Relaxed structures: PtAg3

In PtAg3, a fraction x of the Ag atoms was replaced by Au. Every composition used one cell of 8 atoms with 6 of these sites, and the atoms and the lattice relaxed.

PtAg3 (Pm-3m), relaxed in SG4 (VASP):
{"group": "Pm-3m", "cell": {"a": 4.007}, "sites": [["Ag", "3c", 0, 0.5, 0.5], ["Pt", "1a", 0, 0, 0]]}

PtAg3 (Pm-3m), relaxed in HSE12 (our DFT code):
{"group": "Pm-3m", "cell": {"a": 4.069}, "sites": [["Ag", "3c", 0, 0.5, 0.5], ["Pt", "1a", 0, 0, 0]]}

PtAg2Au (P4/mmm), relaxed in r2SCAN (our DFT code):
{"group": "P4/mmm", "cell": {"a": 4.004, "c": 4.168}, "sites": [["Ag", "2e", 0, 0.5, 0.5], ["Au", "1c", 0.5, 0.5, 0], ["Pt", "1a", 0, 0, 0]]}

PtAg2Au (P4/mmm), relaxed in PBEsol (our DFT code):
{"group": "P4/mmm", "cell": {"a": 3.969, "c": 4.115}, "sites": [["Ag", "2e", 0, 0.5, 0.5], ["Au", "1c", 0.5, 0.5, 0], ["Pt", "1a", 0, 0, 0]]}

PtAg2Au (P4/mmm), relaxed in LDA (VASP):
{"group": "P4/mmm", "cell": {"a": 3.939, "c": 4.075}, "sites": [["Ag", "2e", 0, 0.5, 0.5], ["Au", "1c", 0.5, 0.5, 0], ["Pt", "1a", 0, 0, 0]]}

PtAg2Au (P4/mmm), relaxed in HSE06 (our DFT code):
{"group": "P4/mmm", "cell": {"a": 4.033, "c": 4.139}, "sites": [["Ag", "2e", 0, 0.5, 0.5], ["Au", "1c", 0.5, 0.5, 0], ["Pt", "1a", 0, 0, 0]]}

PtAg2Au (P4/mmm), relaxed in HSE12 (our DFT code):
{"group": "P4/mmm", "cell": {"a": 4.035, "c": 4.136}, "sites": [["Ag", "2e", 0, 0.5, 0.5], ["Au", "1c", 0.5, 0.5, 0], ["Pt", "1a", 0, 0, 0]]}

Pt2Ag3Au3 (Fmmm), relaxed in PBEsol (our DFT code):
{"group": "Fmmm", "cell": {"a": 7.918, "b": 8.02, "c": 8.197}, "sites": [["Ag", "4a", 0, 0, 0], ["Ag", "8e", 0.25, 0.25, 0], ["Au", "4b", 0, 0, 0.5], ["Au", "8c", 0, 0.25, 0.25], ["Pt", "8d", 0.25, 0, 0.25]]}

Pt2Ag3Au3 (Fmmm), relaxed in SG4 (VASP):
{"group": "Fmmm", "cell": {"a": 7.909, "b": 8.009, "c": 8.189}, "sites": [["Ag", "4a", 0, 0, 0], ["Ag", "8e", 0.25, 0.25, 0], ["Au", "4b", 0, 0, 0.5], ["Au", "8c", 0, 0.25, 0.25], ["Pt", "8d", 0.25, 0, 0.25]]}

Pt2Ag3Au3 (Fmmm), relaxed in LDA (VASP):
{"group": "Fmmm", "cell": {"a": 7.865, "b": 7.954, "c": 8.13}, "sites": [["Ag", "4a", 0, 0, 0], ["Ag", "8e", 0.25, 0.25, 0], ["Au", "4b", 0, 0, 0.5], ["Au", "8c", 0, 0.25, 0.25], ["Pt", "8d", 0.25, 0, 0.25]]}

Pt2Ag3Au3 (Fmmm), relaxed in HSE06 (our DFT code):
{"group": "Fmmm", "cell": {"a": 8.059, "b": 8.121, "c": 8.232}, "sites": [["Ag", "4a", 0, 0, 0], ["Ag", "8e", 0.25, 0.25, 0], ["Au", "4b", 0, 0, 0.5], ["Au", "8c", 0, 0.25, 0.25], ["Pt", "8d", 0.25, 0, 0.25]]}

Pt2Ag3Au3 (Fmmm), relaxed in HSE12 (our DFT code):
{"group": "Fmmm", "cell": {"a": 8.061, "b": 8.121, "c": 8.23}, "sites": [["Ag", "4a", 0, 0, 0], ["Ag", "8e", 0.25, 0.25, 0], ["Au", "4b", 0, 0, 0.5], ["Au", "8c", 0, 0.25, 0.25], ["Pt", "8d", 0.25, 0, 0.25]]}

Pt2AgAu5 (I4/mmm), relaxed in PBEsol (our DFT code):
{"group": "I4/mmm", "cell": {"a": 5.737, "c": 7.971}, "sites": [["Ag", "2a", 0, 0, 0], ["Au", "2b", 0, 0, 0.5], ["Au", "8f", 0.25, 0.25, 0.25], ["Pt", "4c", 0, 0.5, 0]]}

Pt2AgAu5 (I4/mmm), relaxed in LDA (VASP):
{"group": "I4/mmm", "cell": {"a": 5.701, "c": 7.916}, "sites": [["Ag", "2a", 0, 0, 0], ["Au", "2b", 0, 0, 0.5], ["Au", "8f", 0.25, 0.25, 0.25], ["Pt", "4c", 0, 0.5, 0]]}

Pt2AgAu5 (I4/mmm), relaxed in HSE06 (our DFT code):
{"group": "I4/mmm", "cell": {"a": 5.763, "c": 8.131}, "sites": [["Ag", "2a", 0, 0, 0], ["Au", "2b", 0, 0, 0.5], ["Au", "8f", 0.25, 0.25, 0.25], ["Pt", "4c", 0, 0.5, 0]]}

Pt2AgAu5 (I4/mmm), relaxed in HSE12 (our DFT code):
{"group": "I4/mmm", "cell": {"a": 5.761, "c": 8.134}, "sites": [["Ag", "2a", 0, 0, 0], ["Au", "2b", 0, 0, 0.5], ["Au", "8f", 0.25, 0.25, 0.25], ["Pt", "4c", 0, 0.5, 0]]}

PtAu3 (Pm-3m), relaxed in LDA (VASP):
{"group": "Pm-3m", "cell": {"a": 4.014}, "sites": [["Au", "3c", 0, 0.5, 0.5], ["Pt", "1a", 0, 0, 0]]}

PtAu3 (Pm-3m), relaxed in HSE12 (our DFT code):
{"group": "Pm-3m", "cell": {"a": 4.073}, "sites": [["Au", "3c", 0, 0.5, 0.5], ["Pt", "1a", 0, 0, 0]]}
